Relaxed structures from a DFT study of O on Te's site in GeTe (R3m)

They can include metastable forms and reference structures, such as a clean host or a free molecule. Learned potentials proposed many of the starting structures, and made any amorphous part.

A periodic cell (Ge25OTe24), relaxed in r2SCAN+rVV10:
50
Lattice="0 0 -10.8076 10.4285 6.0209 -3.6025 0 -12.0418 -3.6025" pbc="T T T"
Ge 8.179 -4.734 -14.559
Ge 10.41 -1.194 -14.414
Te 0.05 -9.638 -12.966
Te 2.093 -6.035 -12.953
Te 6.28 -5.974 -12.961
Te 4.159 -2.379 -12.98
Te 8.373 4.818 -12.957
Te 8.332 -2.381 -12.947
Te 6.287 1.228 -12.923
Ge 2.06 -3.708 -10.879
Ge 4.209 0.055 -10.886
Ge 4.073 -7.247 -10.826
Ge 8.319 -7.233 -10.843
Ge 6.265 -3.642 -10.817
Ge 10.378 -3.591 -10.824
Ge 8.299 0.065 -10.833
Ge 6.237 3.594 -10.813
Te 2.159 -1.232 -9.394
Te 2.083 -8.473 -9.318
Te 0.034 -4.812 -9.341
Te 4.2 -4.828 -9.321
Te 8.337 -4.797 -9.272
Te 6.298 -1.182 -9.344
Te 4.188 2.403 -9.314
Te 8.379 2.479 -9.288
Ge 2.087 -6.087 -7.321
Ge 6.261 -6.056 -7.26
Ge 10.399 -6.01 -7.264
Ge 6.282 1.197 -7.304
Ge 4.119 -9.641 -7.232
Ge 4.104 -2.394 -7.221
Ge 8.356 -2.418 -7.227
Ge 0.133 -1.91 -7.189
Ge 1.754 0.841 -7.219
Ge 10.369 1.236 -7.222
O 0.399 -0.219 -6.478
Te 0.025 -7.251 -5.769
Te 6.312 3.638 -5.754
Te 4.192 -7.228 -5.72
Te 2.129 -3.588 -5.736
Te 6.348 -3.635 -5.664
Te 4.171 0 -5.743
Te 8.371 0.01 -5.713
Ge 2.102 -8.466 -3.686
Ge 4.09 -4.833 -3.679
Ge 2.112 -1.262 -3.658
Ge 6.202 -1.157 -3.687
Ge 8.344 2.409 -3.664
Te 0.021 -2.425 -2.09
Te 2.114 1.212 -2.112

A periodic cell (Ge25OTe24, charge +2), relaxed in r2SCAN+rVV10:
50
Lattice="0 0 -10.8076 10.4285 6.0209 -3.6025 0 -12.0418 -3.6025" pbc="T T T"
Te 8.355 -7.206 -16.559
Ge 8.095 -4.699 -14.576
Ge 6.279 -8.369 -14.427
Ge 10.377 -1.261 -14.406
Te 0.029 -9.62 -12.937
Te 4.215 -9.588 -12.93
Te 2.058 -5.989 -12.882
Te 6.236 -5.947 -12.95
Te 8.3 -2.391 -12.92
Te 4.111 -2.349 -12.946
Te 6.229 1.215 -12.845
Ge 4.405 0.174 -10.972
Ge 2.051 -3.821 -10.884
Ge 4.069 -7.214 -10.783
Ge 8.283 -7.219 -10.788
Ge 6.243 -3.624 -10.785
Ge 10.361 -3.583 -10.773
Ge 8.316 0.038 -10.779
Te 0.001 -4.84 -9.365
Te 2.062 -8.459 -9.303
Te 6.271 -8.397 -9.308
Te 4.173 -4.807 -9.278
Te 6.29 -1.17 -9.325
Te 2.076 -1.138 -9.261
Te 8.294 -4.781 -9.239
Te 8.334 2.465 -9.236
O 1.018 -0.682 -7.527
Ge 2.155 1.143 -7.43
Ge 10.37 -5.962 -7.273
Ge 0.048 -2.436 -7.342
Ge 4.098 -9.631 -7.182
Ge 2.088 -6.068 -7.249
Ge 6.24 -6.055 -7.238
Ge 4.081 -2.388 -7.22
Ge 8.337 -2.39 -7.203
Ge 6.275 1.192 -7.235
Ge 10.332 1.242 -7.168
Te 0.005 -7.246 -5.71
Te 4.173 -7.214 -5.682
Te 2.085 -3.617 -5.737
Te 4.154 0.021 -5.726
Te 8.325 0.008 -5.664
Te 2.073 -10.811 -5.642
Te 6.28 -3.61 -5.647
Te 10.385 3.616 -5.626
Ge 2.075 -8.487 -3.669
Ge 8.41 2.489 -3.716
Ge 4.079 -4.821 -3.613
Ge 2.09 -1.21 -3.621
Ge 6.21 -1.167 -3.626

A periodic cell (Ge25OTe24, charge -2), relaxed in r2SCAN+rVV10:
50
Lattice="0 0 -10.8076 10.4285 6.0209 -3.6025 0 -12.0418 -3.6025" pbc="T T T"
Te 8.42 -7.139 -16.519
Ge 6.17 -8.445 -14.478
Ge 10.399 -1.179 -14.385
Ge 9.346 -5.208 -14.102
Te 0.076 -9.555 -13.082
Te 2.105 -5.999 -12.989
Te 8.388 -2.47 -12.956
Te 4.19 -2.387 -12.973
Te 6.304 1.247 -12.98
Te 4.149 -9.627 -12.948
Te 6.224 -6.053 -12.863
Ge 1.581 -10.765 -11.015
Ge 4.338 -7.131 -10.992
Ge 8.33 -0.108 -10.987
Ge 6.318 -3.673 -10.851
Ge 2.068 -3.571 -10.912
Ge 4.13 0.063 -10.913
Ge 10.221 3.934 -10.422
Te 8.39 -4.814 -9.393
Te 6.281 -1.206 -9.389
Te 2.114 -1.143 -9.383
Te 2.049 -8.459 -9.345
Te 0.044 -4.768 -9.342
Te 4.19 -4.8 -9.346
Te 8.27 2.324 -9.313
O 9.718 5.374 -9.195
Ge 8.474 4.881 -7.633
Ge 4.271 -9.556 -7.391
Ge 0.125 -9.495 -7.364
Ge 8.252 -2.355 -7.367
Ge 2.117 -5.982 -7.327
Ge 6.361 -5.99 -7.349
Ge 10.414 1.251 -7.265
Ge 4.183 -2.399 -7.212
Ge 6.176 1.18 -7.176
Te 0.046 -7.209 -5.782
Te 4.246 -7.189 -5.787
Te 6.305 -3.574 -5.78
Te 2.15 -10.799 -5.733
Te 2.11 -3.592 -5.674
Te 4.083 0.015 -5.712
Te 8.338 0.011 -5.726
Te 6.28 3.613 -5.734
Ge 2.158 -8.419 -3.77
Ge 6.239 -1.152 -3.77
Ge 4.121 -4.821 -3.673
Ge 8.391 2.522 -3.675
Ge 2.159 -1.219 -3.601
Te 0.019 -2.389 -2.137
Ge 0.072 0.038 -0.143

A periodic cell (Ge25OTe24, charge -2, atomic moments summing to 1.1 μB), relaxed in r2SCAN+rVV10:
50
Lattice="0 0 -10.8076 10.4285 6.0209 -3.6025 0 -12.0418 -3.6025" pbc="T T T"
Te 8.294 -7.2 -16.61
Te 10.378 -3.575 -16.583
Ge 6.198 -8.369 -14.445
Ge 10.328 -1.203 -14.411
Ge 10.098 -5.791 -13.777
Te 4.115 -9.592 -12.968
Te 2.031 -5.996 -12.995
Te 4.139 -2.365 -12.971
Te 6.211 1.281 -12.954
Te 10.405 1.262 -12.957
Te 6.222 -5.973 -12.915
Te 8.305 -2.36 -12.935
O 10.042 -5.803 -11.887
Ge 4.256 -7.17 -10.975
Ge 8.573 -6.983 -11.022
Ge 10.313 -3.955 -11.015
Ge 8.293 -0.074 -10.96
Ge 2.034 -10.819 -10.936
Ge 2.038 -3.604 -10.899
Ge 4.131 0.029 -10.923
Ge 10.372 3.671 -10.86
Ge 6.197 -3.65 -10.843
Te 2.001 -8.457 -9.393
Te 2.054 -1.157 -9.403
Te 6.205 -1.16 -9.385
Te 10.371 -1.179 -9.351
Te 8.345 2.512 -9.392
Te 6.215 -8.388 -9.331
Te 4.113 -4.793 -9.349
Te 8.233 -4.783 -9.262
Ge 4.176 -9.553 -7.368
Ge 10.371 1.171 -7.37
Ge 1.987 -6.04 -7.251
Ge 6.192 -6.034 -7.307
Ge 10.407 -5.995 -7.322
Ge 4.18 -2.43 -7.273
Ge 8.29 -2.377 -7.275
Ge 6.189 1.235 -7.257
Te 2.06 -10.818 -5.755
Te 2.04 -3.566 -5.772
Te 6.225 -3.577 -5.75
Te 8.289 0.027 -5.782
Te 4.112 0.06 -5.798
Te 10.417 3.642 -5.752
Te 4.114 -7.186 -5.742
Ge 1.983 -8.451 -3.734
Ge 6.273 -1.184 -3.659
Ge 8.29 2.488 -3.686
Ge 4.131 -4.856 -3.638
Ge 2.067 -1.228 -3.611

A periodic cell (Ge25OTe24, charge -1, atomic moments summing to 0.5 μB), relaxed in r2SCAN+rVV10:
50
Lattice="0 0 -10.8076 10.4285 6.0209 -3.6025 0 -12.0418 -3.6025" pbc="T T T"
Te 8.397 -7.141 -16.514
Ge 6.183 -8.428 -14.432
Ge 10.401 -1.154 -14.426
Ge 9.368 -5.254 -14.043
Te 0.018 -9.563 -13.081
Te 2.102 -6.006 -13
Te 6.285 -6.032 -12.966
Te 8.393 -2.454 -12.974
Te 4.181 -2.388 -12.982
Te 6.289 1.238 -12.988
Te 4.088 -9.648 -12.906
Ge 1.843 -10.722 -10.974
Ge 8.325 -0.087 -10.982
Ge 4.295 -7.156 -10.939
Ge 2.094 -3.597 -10.91
Ge 6.309 -3.639 -10.87
Ge 4.11 0.029 -10.902
Ge 10.236 3.883 -10.449
Te 2.09 -8.402 -9.408
Te 6.292 -8.408 -9.359
Te 0.039 -4.771 -9.355
Te 4.197 -4.799 -9.357
Te 8.389 -4.809 -9.422
Te 2.095 -1.18 -9.406
Te 6.266 -1.207 -9.413
Te 8.262 2.32 -9.327
O 9.78 5.354 -9.209
Ge 8.497 4.871 -7.604
Ge 4.258 -9.561 -7.374
Ge 8.261 -2.339 -7.35
Ge 0.056 -9.557 -7.282
Ge 2.123 -5.951 -7.304
Ge 6.308 -5.983 -7.292
Ge 4.17 -2.386 -7.236
Ge 6.183 1.225 -7.192
Ge 10.427 1.261 -7.24
Te 2.149 -10.796 -5.75
Te 0.034 -7.226 -5.808
Te 4.227 -7.185 -5.784
Te 6.289 -3.559 -5.787
Te 4.063 0.04 -5.765
Te 2.098 -3.587 -5.684
Te 8.317 0.023 -5.738
Ge 0.047 -11.995 -3.719
Ge 2.092 -8.43 -3.744
Ge 4.146 -4.829 -3.675
Ge 6.292 -1.173 -3.714
Ge 8.376 2.493 -3.652
Ge 2.151 -1.212 -3.611
Te 0.014 -2.387 -2.159

A periodic cell (Ge25OTe24, charge +1, atomic moments summing to 0.5 μB), relaxed in r2SCAN+rVV10:
50
Lattice="0 0 -10.8076 10.4285 6.0209 -3.6025 0 -12.0418 -3.6025" pbc="T T T"
Ge 8.259 -5.004 -14.659
O 9.085 -4.075 -13.406
Te 0.03 -9.66 -12.972
Te 6.224 -6.075 -12.985
Te 4.14 -2.432 -12.979
Te 8.328 4.641 -13.034
Te 2.099 -6.053 -12.921
Te 6.247 1.139 -12.931
Te 8.434 -2.182 -12.648
Ge 6.383 3.649 -10.959
Ge 4.186 -7.24 -10.884
Ge 4.167 -0.057 -10.9
Ge 2.114 -3.666 -10.834
Ge 6.333 -3.672 -10.835
Ge 10.375 -3.594 -10.788
Ge 8.332 -0.02 -10.753
Ge 0.009 -7.273 -10.74
Te 2.15 -8.466 -9.39
Te 2.126 -1.234 -9.363
Te 8.424 2.466 -9.395
Te 4.205 -4.856 -9.316
Te 0.042 -4.754 -9.268
Te 8.345 -4.84 -9.286
Te 6.272 -1.245 -9.343
Te 4.158 2.346 -9.293
Ge 2.318 1.297 -7.473
Ge 2.156 -6.064 -7.296
Ge 6.227 -6.09 -7.277
Ge 0.023 -2.513 -7.344
Ge 8.342 -2.462 -7.274
Ge 8.378 4.786 -7.257
Ge 4.191 -2.468 -7.249
Ge 6.303 1.098 -7.25
Te 2.111 -3.654 -5.791
Te 4.236 -0.011 -5.783
Te 6.344 3.596 -5.797
Te 0.054 -7.281 -5.717
Te 4.187 -7.273 -5.73
Te 6.295 -3.663 -5.735
Te 8.371 -0.077 -5.738
Ge 2.063 -8.486 -3.667
Ge 4.117 -4.931 -3.667
Ge 8.323 2.315 -3.691
Ge 0.011 -4.854 -3.588
Ge 2.069 -1.285 -3.608
Ge 6.277 -1.256 -3.641
Ge 4.16 2.324 -3.614
Te 0.016 -2.477 -2.081
Te 2.127 1.163 -2.077
Ge 0.065 -0.038 -0.054

A periodic cell (Ge25OTe24), relaxed in r2SCAN+rVV10:
50
Lattice="0 0 -10.8076 10.4285 6.0209 -3.6025 0 -12.0418 -3.6025" pbc="T T T"
Ge 6.329 -1.225 -14.428
Ge 8.357 2.357 -14.429
Ge 8.683 -5.19 -14.293
O 9.928 -6.307 -13.491
Te 4.165 -2.395 -12.952
Te 0.014 -9.636 -12.928
Te 2.107 -6.015 -12.94
Te 6.284 -6.043 -12.917
Te 8.415 -2.447 -12.891
Te 6.276 1.187 -12.911
Te 8.32 4.795 -12.948
Ge 8.331 -0.043 -10.875
Ge 0.013 -7.213 -10.775
Ge 4.223 -7.168 -10.842
Ge 2.082 -3.636 -10.827
Ge 6.313 -3.626 -10.801
Ge 10.421 -3.596 -10.785
Ge 0.05 0.017 -10.825
Ge 4.149 -0.027 -10.825
Ge 6.356 3.657 -10.838
Ge 10.276 4.098 -10.688
Te 2.157 -8.412 -9.347
Te 0.029 -4.803 -9.307
Te 4.197 -4.798 -9.303
Te 8.354 -4.802 -9.277
Te 2.098 -1.21 -9.327
Te 6.285 -1.207 -9.333
Te 8.349 2.428 -9.314
Te 4.139 2.378 -9.249
Ge 2.34 1.339 -7.394
Ge 8.348 4.809 -7.252
Ge 2.118 -5.969 -7.22
Ge 6.229 -5.999 -7.231
Ge 4.197 -2.423 -7.17
Ge 8.336 -2.416 -7.223
Ge 6.341 1.198 -7.244
Te 6.341 3.644 -5.754
Te 0.025 -7.257 -5.745
Te 4.179 -7.219 -5.703
Te 6.296 -3.614 -5.701
Te 2.098 -3.549 -5.683
Te 4.23 0.036 -5.747
Te 8.379 -0.005 -5.698
Ge 4.137 -4.826 -3.678
Ge 2.064 -8.457 -3.623
Ge 0.029 -4.785 -3.598
Ge 2.103 -1.243 -3.584
Ge 4.163 2.39 -3.592
Te 0.03 -2.424 -2.071
Te 2.128 1.216 -2.062

A periodic cell (Ge25OTe24), relaxed in r2SCAN+rVV10:
50
Lattice="0 0 -10.8076 10.4285 6.0209 -3.6025 0 -12.0418 -3.6025" pbc="T T T"
Ge 8.703 -5.183 -14.37
O 10.006 -6.261 -13.619
Te 0.008 -9.645 -12.965
Te 2.105 -6.023 -12.977
Te 6.292 -6.048 -12.951
Te 4.163 -2.401 -12.986
Te 8.318 4.78 -12.99
Te 8.416 -2.457 -12.933
Te 6.272 1.179 -12.947
Ge 4.216 -7.17 -10.891
Ge 2.072 -3.643 -10.862
Ge 4.139 -0.025 -10.872
Ge 8.318 -0.031 -10.907
Ge 0.004 -7.223 -10.811
Ge 6.305 -3.626 -10.833
Ge 10.401 -3.594 -10.833
Ge 6.334 3.651 -10.849
Ge 10.297 4.095 -10.75
Te 2.154 -8.422 -9.387
Te 2.097 -1.218 -9.362
Te 6.279 -1.21 -9.369
Te 0.024 -4.814 -9.34
Te 4.19 -4.804 -9.344
Te 8.348 -4.806 -9.306
Te 4.129 2.37 -9.287
Te 8.351 2.431 -9.341
Ge 2.32 1.328 -7.429
Ge 6.223 -6.003 -7.265
Ge 8.321 -2.425 -7.264
Ge 6.335 1.198 -7.287
Ge 8.34 4.812 -7.275
Ge 2.116 -5.976 -7.249
Ge 4.192 -2.425 -7.211
Te 0.018 -7.258 -5.776
Te 4.226 0.027 -5.78
Te 6.337 3.646 -5.79
Te 4.177 -7.232 -5.735
Te 2.103 -3.559 -5.722
Te 6.289 -3.619 -5.741
Te 8.375 -0.008 -5.743
Ge 2.057 -8.459 -3.668
Ge 4.132 -4.838 -3.711
Ge 6.318 -1.223 -3.654
Ge 8.357 2.34 -3.669
Ge 0.02 -4.782 -3.634
Ge 2.1 -1.247 -3.623
Ge 4.153 2.38 -3.633
Te 0.025 -2.429 -2.103
Te 2.123 1.206 -2.107
Ge 0.033 0.001 -0.049

A periodic cell (Ge25OTe24, charge -1, atomic moments summing to 0.5 μB), relaxed in r2SCAN+rVV10:
50
Lattice="0 0 -10.8076 10.4285 6.0209 -3.6025 0 -12.0418 -3.6025" pbc="T T T"
Te 10.419 -3.63 -16.585
Ge 10.416 -1.216 -14.419
Ge 8.652 -5.239 -14.341
Te 6.215 -6.071 -12.953
Te 2.071 -6.014 -12.982
Te 4.134 -2.386 -13.012
Te 6.257 1.202 -12.965
Te 10.421 1.212 -12.972
Te 8.267 4.77 -12.977
Te 8.377 -2.463 -12.933
Te 4.062 -9.689 -12.839
Ge 4.2 -7.18 -10.916
Ge 2.057 -3.631 -10.877
Ge 6.308 -3.649 -10.863
Ge 4.137 0.007 -10.885
Ge 8.296 -0.048 -10.921
Ge 6.26 3.604 -10.949
Ge 10.242 4.046 -10.748
O 9.886 5.674 -9.93
Te 6.297 -8.404 -9.401
Te 4.157 -4.801 -9.355
Te 2.065 -1.195 -9.373
Te 6.249 -1.217 -9.383
Te 10.427 -1.24 -9.406
Te 2.096 -8.425 -9.34
Te 8.335 -4.816 -9.332
Te 8.27 2.4 -9.344
Ge 2.22 1.263 -7.389
Ge 0.028 -9.586 -7.301
Ge 2.111 -5.99 -7.292
Ge 6.259 -5.992 -7.324
Ge 8.321 -2.434 -7.28
Ge 6.316 1.203 -7.325
Ge 8.32 4.797 -7.292
Ge 4.159 -2.416 -7.212
Te 4.163 -7.22 -5.767
Te 6.264 -3.618 -5.761
Te 8.344 -0.011 -5.762
Te 2.09 -10.827 -5.706
Te 2.055 -3.548 -5.729
Te 4.177 0.012 -5.734
Te 10.42 3.615 -5.732
Ge 2.067 -8.473 -3.678
Ge 4.117 -4.842 -3.715
Ge 2.149 -1.206 -3.723
Ge 6.306 -1.212 -3.671
Ge 8.378 2.386 -3.737
Ge 0.001 -4.763 -3.65
Ge 4.137 2.383 -3.643
Ge 0.007 -0.003 -0.094

A periodic cell (Ge25OTe24, charge -1, atomic moments summing to 0.5 μB), relaxed in r2SCAN+rVV10:
50
Lattice="0 0 -10.8076 10.4285 6.0209 -3.6025 0 -12.0418 -3.6025" pbc="T T T"
Ge 8.731 -5.293 -14.099
Te 0.051 -9.613 -12.989
Te 6.25 -6.059 -12.954
Te 2.124 -6.004 -12.977
Te 4.199 -2.382 -12.979
Te 6.322 1.221 -12.97
Te 8.418 -2.45 -12.919
Te 8.376 4.828 -12.936
Ge 2.107 -3.626 -10.891
Ge 8.348 -0.096 -10.938
Ge 4.157 0.008 -10.876
Ge 6.221 3.565 -10.88
Ge 0.021 -7.217 -10.808
Ge 4.231 -7.223 -10.832
Ge 6.338 -3.642 -10.839
Ge 10.237 4.029 -10.503
Te 2.127 -8.439 -9.353
Te 0.056 -4.787 -9.351
Te 8.413 -4.819 -9.372
Te 2.134 -1.191 -9.376
Te 6.301 -1.217 -9.379
O 9.655 5.493 -9.367
Te 4.212 -4.809 -9.334
Te 8.309 2.356 -9.337
Te 4.103 2.353 -9.236
Ge 8.489 4.859 -7.567
Ge 2.101 1.207 -7.353
Ge 2.146 -5.97 -7.284
Ge 6.311 -6.007 -7.293
Ge 8.348 -2.412 -7.298
Ge 0.072 -9.588 -7.244
Ge 4.202 -2.409 -7.209
Ge 6.29 1.219 -7.218
Te 0.057 -7.244 -5.781
Te 4.237 -7.198 -5.762
Te 6.324 -3.599 -5.754
Te 6.341 3.639 -5.768
Te 2.105 -3.553 -5.697
Te 4.181 0.02 -5.743
Te 8.379 0.004 -5.73
Ge 2.107 -8.468 -3.678
Ge 4.14 -4.811 -3.71
Ge 6.348 -1.211 -3.676
Ge 4.255 2.441 -3.711
Ge 8.393 2.424 -3.687
Ge 0.036 -4.765 -3.627
Ge 2.18 -1.198 -3.638
Te 0.055 -2.382 -2.159
Te 2.176 1.238 -2.11
Ge 0.066 0.026 -0.064

A periodic cell (Ge25OTe24, charge -2, atomic moments summing to 1.1 μB), relaxed in r2SCAN+rVV10:
50
Lattice="0 0 -10.8076 10.4285 6.0209 -3.6025 0 -12.0418 -3.6025" pbc="T T T"
Ge 8.595 -4.909 -14.033
Te 0.122 -9.623 -12.96
Te 2.175 -6.037 -13.014
Te 4.266 -2.386 -13.007
Te 6.336 1.262 -12.973
Te 8.459 4.852 -12.973
Te 6.276 -6.012 -12.91
Te 8.426 -2.298 -12.931
O 9.663 -5.501 -12.58
Ge 10.332 -3.645 -10.988
Ge 4.203 0.023 -10.952
Ge 8.344 -7.145 -10.917
Ge 6.232 -3.594 -10.939
Ge 2.111 -3.53 -10.892
Ge 8.367 0.014 -10.882
Ge 6.222 3.578 -10.907
Ge 0.071 -7.214 -10.83
Ge 4.154 -7.215 -10.846
Te 2.169 -8.452 -9.37
Te 0.098 -4.76 -9.356
Te 4.24 -4.759 -9.374
Te 2.176 -1.156 -9.417
Te 6.321 -1.151 -9.379
Te 4.215 2.407 -9.365
Te 8.452 2.471 -9.367
Te 8.364 -4.78 -9.343
Ge 2.093 -6.194 -7.453
Ge 6.323 -6.049 -7.298
Ge 8.455 -2.429 -7.255
Ge 6.327 1.177 -7.285
Ge 0.108 -2.429 -7.22
Ge 4.299 -2.405 -7.233
Ge 0.866 -0.215 -5.996
Te 0.06 -7.25 -5.837
Te 4.266 -7.214 -5.776
Te 2.234 -3.649 -5.79
Te 4.329 0.05 -5.773
Te 8.469 0.027 -5.777
Te 6.345 3.657 -5.763
Te 6.379 -3.583 -5.74
Ge 2.011 -1.223 -3.785
Ge 6.201 -1.162 -3.816
Ge 2.118 -8.462 -3.726
Ge 0.046 -4.81 -3.717
Ge 4.214 -4.83 -3.699
Ge 4.187 2.392 -3.717
Ge 8.35 2.475 -3.686
Te 0.056 -2.392 -2.208
Te 2.154 1.196 -2.224
Ge 0.058 0.03 -0.106

A periodic cell (Ge25OTe24, charge -1, atomic moments summing to 0.5 μB), relaxed in r2SCAN+rVV10:
50
Lattice="0 0 -10.8076 10.4285 6.0209 -3.6025 0 -12.0418 -3.6025" pbc="T T T"
Ge 6.336 -1.205 -14.437
Ge 8.656 -5.215 -14.277
Te 4.179 -2.379 -12.959
Te 0.035 -9.639 -12.929
Te 6.257 -6.069 -12.903
Te 2.108 -6.01 -12.938
Te 8.419 -2.452 -12.881
Te 6.298 1.207 -12.921
Te 8.306 4.783 -12.925
Ge 4.219 -7.181 -10.856
Ge 8.33 -0.033 -10.873
Ge 6.277 3.611 -10.894
Ge 0.018 -7.223 -10.768
Ge 2.092 -3.621 -10.83
Ge 6.329 -3.639 -10.806
Ge 4.158 0.013 -10.831
Ge 10.247 4.077 -10.673
O 9.873 5.695 -9.849
Te 2.138 -8.418 -9.294
Te 0.037 -4.795 -9.314
Te 4.2 -4.797 -9.304
Te 8.374 -4.806 -9.283
Te 2.107 -1.191 -9.33
Te 6.291 -1.209 -9.333
Te 8.311 2.415 -9.3
Te 4.102 2.357 -9.183
Ge 6.28 -5.99 -7.27
Ge 6.329 1.202 -7.255
Ge 2.236 1.277 -7.337
Ge 8.348 4.808 -7.256
Ge 0.043 -9.583 -7.24
Ge 2.136 -5.974 -7.228
Ge 4.193 -2.41 -7.163
Ge 8.352 -2.417 -7.226
Te 0.038 -7.25 -5.748
Te 4.206 -7.211 -5.713
Te 6.305 -3.612 -5.711
Te 2.097 -3.542 -5.676
Te 4.218 0.022 -5.688
Te 8.385 -0.001 -5.704
Te 6.335 3.643 -5.745
Ge 4.146 -4.83 -3.672
Ge 8.393 2.393 -3.665
Ge 2.1 -8.466 -3.626
Ge 0.026 -4.758 -3.603
Ge 2.159 -1.21 -3.64
Ge 4.164 2.394 -3.6
Te 0.037 -2.402 -2.078
Te 2.133 1.219 -2.05
Ge 0.031 0.007 -0.039

A periodic cell (Ge50OTe49), relaxed in r2SCAN+rVV10:
100
Lattice="10.4285 -6.0209 -7.205 0 12.0418 -7.205 10.4285 6.0209 7.205" pbc="T T T"
Ge 12.756 7.302 -11.006
Ge 10.262 4.083 -10.704
Ge 8.671 6.808 -10.742
O 9.926 5.729 -9.906
Te 10.416 -1.121 -9.363
Te 8.318 2.493 -9.351
Te 12.473 2.557 -9.351
Te 14.639 6.113 -9.42
Te 4.188 9.669 -9.361
Te 12.551 9.678 -9.398
Te 16.701 9.694 -9.385
Te 6.262 6.036 -9.35
Te 8.388 9.628 -9.342
Ge 8.372 4.799 -7.255
Ge 12.482 4.819 -7.267
Ge 8.328 11.9 -7.342
Ge 4.168 11.955 -7.257
Ge 12.55 11.973 -7.267
Ge 10.433 1.175 -7.236
Ge 6.271 8.363 -7.227
Ge 10.435 8.36 -7.171
Ge 14.607 8.379 -7.219
Te 10.431 10.806 -5.851
Te 10.398 -3.567 -5.789
Te 8.348 0.053 -5.756
Te 12.502 0.062 -5.781
Te 6.32 3.699 -5.785
Te 14.535 3.714 -5.821
Te 4.165 7.285 -5.754
Te 16.69 7.275 -5.767
Te 2.079 10.871 -5.793
Te 6.265 10.877 -5.784
Te 14.596 10.896 -5.76
Te 18.758 10.871 -5.831
Te 10.439 3.676 -5.747
Te 8.325 7.288 -5.706
Te 12.545 7.297 -5.697
Ge 12.512 2.363 -3.657
Ge 6.338 13.199 -3.653
Ge 6.318 -1.285 -3.598
Ge 10.43 -1.274 -3.623
Ge 14.644 -1.205 -3.64
Ge 8.346 2.337 -3.638
Ge 4.174 2.361 -3.634
Ge 16.711 2.397 -3.637
Ge 2.079 6.038 -3.606
Ge 6.253 5.974 -3.613
Ge 10.438 5.971 -3.595
Ge 14.569 5.964 -3.641
Ge 18.78 6.017 -3.627
Ge 4.144 9.581 -3.621
Ge 8.343 9.562 -3.632
Ge 12.513 9.564 -3.614
Ge 16.645 9.563 -3.583
Ge 10.474 13.215 -3.59
Ge 14.645 13.16 -3.619
Te 6.251 1.247 -2.157
Te 2.096 1.254 -2.167
Te 10.435 1.254 -2.168
Te 14.61 1.281 -2.17
Te 18.773 1.266 -2.18
Te 16.681 4.88 -2.162
Te 6.254 8.488 -2.154
Te 10.432 15.704 -2.193
Te 4.149 4.872 -2.15
Te 8.314 4.854 -2.121
Te 12.509 4.856 -2.145
Te 10.418 8.466 -2.149
Te 14.561 8.455 -2.13
Te 8.359 12.083 -2.148
Te 12.527 12.082 -2.134
Ge 18.756 3.558 -0.061
Ge 4.101 7.208 -0.104
Ge 8.353 14.36 -0.052
Ge 16.656 -0.023 -0.045
Ge 10.474 3.548 -0.021
Ge 2.05 3.559 -0.05
Ge 6.372 3.612 -0.02
Ge 14.646 3.567 -0.007
Ge 8.358 7.193 -0.021
Ge 12.541 7.196 0.003
Ge 16.728 7.192 -0.028
Ge 6.294 10.806 -0.046
Ge 10.454 10.842 0.011
Ge 14.629 10.81 -0.04
Ge 12.524 14.388 -0.041
Te 8.363 2.438 1.429
Te 12.534 2.429 1.441
Te 6.231 6.094 1.411
Te 10.423 13.309 1.435
Te 4.091 2.434 1.494
Te 16.704 2.445 1.464
Te 10.435 6.079 1.458
Te 14.623 6.079 1.455
Te 8.33 9.705 1.453
Te 12.536 9.711 1.471
Ge 8.351 4.759 3.518
Ge 12.556 4.746 3.552
Ge 10.445 8.4 3.562
Ge 10.441 5.971 7.147
